Relaxed structures: NiZnAl4

Films of NiZnAl4 with (100) faces were cut to different thicknesses. Each has the bulk's composition, and bare surfaces. The in-plane lattice was held at the bulk's, and all atoms relaxed.

NiZnAl4 (I422), relaxed in r2SCAN (VASP):
{"group": "I422", "cell": {"a": 6.037, "c": 4.769}, "sites": [["Al", "8j", 0.158, 0.342, 0.25], ["Ni", "2a", 0, 0, 0], ["Zn", "2b", 0, 0, 0.5]]}

The (100) surface of NiZnAl4 (I422), 6.0 Å film, relaxed in r2SCAN (VASP):
12
Lattice="4.7697 0 0 0 6.0362 0 0 0 17.9303" pbc="T T F"
Al 1.594 1.058 6.609
Al 3.175 4.978 6.609
Zn 0 3.018 7.044
Ni 2.385 3.018 7.669
Al 3.649 1.015 8.414
Al 1.121 5.021 8.414
Al 1.264 2.003 9.516
Al 3.506 4.033 9.516
Ni 0 0 10.261
Zn 2.385 0 10.886
Al 3.979 1.96 11.321
Al 0.791 4.076 11.321

The (100) surface of NiZnAl4 (I422), 9.1 Å film, relaxed in r2SCAN (VASP):
18
Lattice="4.7697 0 0 0 6.0362 0 0 0 20.9523" pbc="T T F"
Al 1.566 1.02 6.742
Al 3.204 5.016 6.742
Zn 0 3.018 7.117
Ni 2.385 3.018 7.709
Al 3.686 1.027 8.454
Al 1.083 5.009 8.454
Al 1.156 2.057 9.546
Al 3.614 3.979 9.546
Ni 0 0 10.476
Zn 2.385 0 10.476
Al 3.614 2.057 11.407
Al 1.156 3.979 11.407
Al 1.083 1.027 12.498
Al 3.686 5.009 12.498
Ni 2.385 3.018 13.243
Zn 0 3.018 13.835
Al 3.204 1.02 14.211
Al 1.566 5.016 14.211

The (100) surface of NiZnAl4 (I422), 12.1 Å film, relaxed in r2SCAN (VASP):
24
Lattice="4.7697 0 0 0 6.0362 0 0 0 23.9743" pbc="T T F"
Al 1.568 1.021 6.701
Al 3.202 5.015 6.701
Zn 0 3.018 7.076
Ni 2.385 3.018 7.65
Al 3.669 1.024 8.458
Al 1.101 5.012 8.458
Al 1.171 2.078 9.515
Al 3.599 3.959 9.515
Ni 0 0 10.495
Zn 2.385 0 10.494
Al 3.588 2.054 11.422
Al 1.182 3.982 11.422
Al 1.203 0.964 12.553
Al 3.566 5.072 12.553
Zn 0 3.018 13.48
Ni 2.385 3.018 13.479
Al 3.555 0.941 14.459
Al 1.214 5.096 14.459
Al 1.284 1.994 15.516
Al 3.485 4.043 15.516
Ni 0 0 16.324
Zn 2.385 0 16.898
Al 3.953 1.997 17.273
Al 0.817 4.039 17.273

The (100) surface of NiZnAl4 (I422), 15.1 Å film, relaxed in r2SCAN (VASP):
30
Lattice="4.7697 0 0 0 6.0362 0 0 0 26.9963" pbc="T T F"
Al 1.586 1.032 6.695
Al 3.184 5.005 6.695
Zn 0 3.018 7.135
Ni 2.385 3.018 7.687
Al 3.667 1.01 8.458
Al 1.102 5.026 8.458
Al 1.163 2.071 9.545
Al 3.607 3.965 9.545
Ni 0 0 10.473
Zn 2.385 0 10.494
Al 3.586 2.033 11.442
Al 1.183 4.003 11.442
Al 1.188 0.947 12.545
Al 3.582 5.089 12.545
Zn 0 3.018 13.498
Ni 2.385 3.018 13.498
Al 3.582 0.947 14.452
Al 1.188 5.089 14.452
Al 1.183 2.033 15.554
Al 3.586 4.003 15.554
Ni 0 0 16.524
Zn 2.385 0 16.502
Al 3.607 2.071 17.452
Al 1.163 3.965 17.452
Al 1.102 1.01 18.538
Al 3.667 5.026 18.538
Ni 2.385 3.018 19.31
Zn 0 3.018 19.861
Al 3.184 1.032 20.301
Al 1.586 5.005 20.301

The (100) surface of NiZnAl4 (I422), 15.1 Å film, relaxed in PBEsol (GPAW):
30
Lattice="4.7902 0 0 0 6.0511 0 0 0 26.9963" pbc="T T F"
Al 1.58 1.033 6.662
Al 3.21 5.018 6.662
Zn 0 3.026 7.13
Ni 2.395 3.026 7.671
Al 3.682 1.013 8.437
Al 1.108 5.038 8.437
Al 1.168 2.079 9.54
Al 3.622 3.972 9.54
Ni 0 0 10.46
Zn 2.395 0 10.485
Al 3.601 2.043 11.436
Al 1.189 4.009 11.436
Al 1.193 0.946 12.544
Al 3.597 5.105 12.544
Zn 0 3.026 13.498
Ni 2.395 3.026 13.498
Al 3.597 0.946 14.452
Al 1.193 5.105 14.452
Al 1.189 2.043 15.56
Al 3.601 4.009 15.56
Ni 0 0 16.536
Zn 2.395 0 16.512
Al 3.622 2.079 17.456
Al 1.168 3.972 17.456
Al 1.108 1.013 18.559
Al 3.682 5.038 18.559
Ni 2.395 3.026 19.326
Zn 0 3.026 19.867
Al 3.21 1.033 20.334
Al 1.58 5.018 20.334
